Relaxed structures: VTaCSi

A uniaxial stress strained VTaCSi along [0001]. Positive strain is tensile. The atoms and the rest of the lattice relaxed, so that the only stress is the imposed one.

VTaCSi (R3m), -2% uniaxial strain along [0001], relaxed in PBE (ABINIT):
{"group": "R3m", "cell": {"a": 3.062, "c": 19.087}, "sites": [["C", "3a", 0, 0, 0.7559], ["Si", "3a", 0, 0, 0.2454], ["Ta", "3a", 0, 0, 0.0233], ["V", "3a", 0, 0, 0.4755]]}

VTaCSi (R3m), -2% uniaxial strain along [0001], relaxed in LDA (VASP):
{"group": "R3m", "cell": {"a": 3.018, "c": 18.823}, "sites": [["C", "3a", 0, 0, 0.7563], ["Si", "3a", 0, 0, 0.2448], ["Ta", "3a", 0, 0, 0.0232], ["V", "3a", 0, 0, 0.4758]]}

VTaCSi (R3m), -1% uniaxial strain along [0001], relaxed in PBE (ABINIT):
{"group": "R3m", "cell": {"a": 3.05, "c": 19.282}, "sites": [["C", "3a", 0, 0, 0.7559], ["Si", "3a", 0, 0, 0.2455], ["Ta", "3a", 0, 0, 0.0234], ["V", "3a", 0, 0, 0.4752]]}

VTaCSi (R3m), -1% uniaxial strain along [0001], relaxed in LDA (VASP):
{"group": "R3m", "cell": {"a": 3.007, "c": 19.015}, "sites": [["C", "3a", 0, 0, 0.2437], ["Si", "3a", 0, 0, 0.7551], ["Ta", "3a", 0, 0, 0.9767], ["V", "3a", 0, 0, 0.5245]]}

VTaCSi (R3m), +1% uniaxial strain along [0001], relaxed in PBE (ABINIT):
{"group": "R3m", "cell": {"a": 3.028, "c": 19.672}, "sites": [["C", "3a", 0, 0, 0.2442], ["Si", "3a", 0, 0, 0.7541], ["Ta", "3a", 0, 0, 0.9764], ["V", "3a", 0, 0, 0.5253]]}

VTaCSi (R3m), +1% uniaxial strain along [0001], relaxed in LDA (VASP):
{"group": "R3m", "cell": {"a": 2.984, "c": 19.4}, "sites": [["C", "3a", 0, 0, 0.2438], ["Si", "3a", 0, 0, 0.7547], ["Ta", "3a", 0, 0, 0.9766], ["V", "3a", 0, 0, 0.5249]]}

VTaCSi (R3m), +2% uniaxial strain along [0001], relaxed in PBE (ABINIT):
{"group": "R3m", "cell": {"a": 3.018, "c": 19.866}, "sites": [["C", "3a", 0, 0, 0.2442], ["Si", "3a", 0, 0, 0.7539], ["Ta", "3a", 0, 0, 0.9764], ["V", "3a", 0, 0, 0.5255]]}

VTaCSi (R3m), +2% uniaxial strain along [0001], relaxed in LDA (VASP):
{"group": "R3m", "cell": {"a": 2.973, "c": 19.592}, "sites": [["C", "3a", 0, 0, 0.7562], ["Si", "3a", 0, 0, 0.2454], ["Ta", "3a", 0, 0, 0.0235], ["V", "3a", 0, 0, 0.4749]]}

VTaCSi (R3m), +2% uniaxial strain along [0001], other dimensions held, relaxed in PBE (ABINIT):
{"group": "R3m", "cell": {"a": 3.039, "c": 19.866}, "sites": [["C", "3a", 0, 0, 0.2443], ["Si", "3a", 0, 0, 0.7538], ["Ta", "3a", 0, 0, 0.9761], ["V", "3a", 0, 0, 0.5258]]}

VTaCSi (R3m), +2% uniaxial strain along [0001], other dimensions held, relaxed in LDA (VASP):
{"group": "R3m", "cell": {"a": 2.995, "c": 19.592}, "sites": [["C", "3a", 0, 0, 0.2439], ["Si", "3a", 0, 0, 0.7545], ["Ta", "3a", 0, 0, 0.9762], ["V", "3a", 0, 0, 0.5255]]}
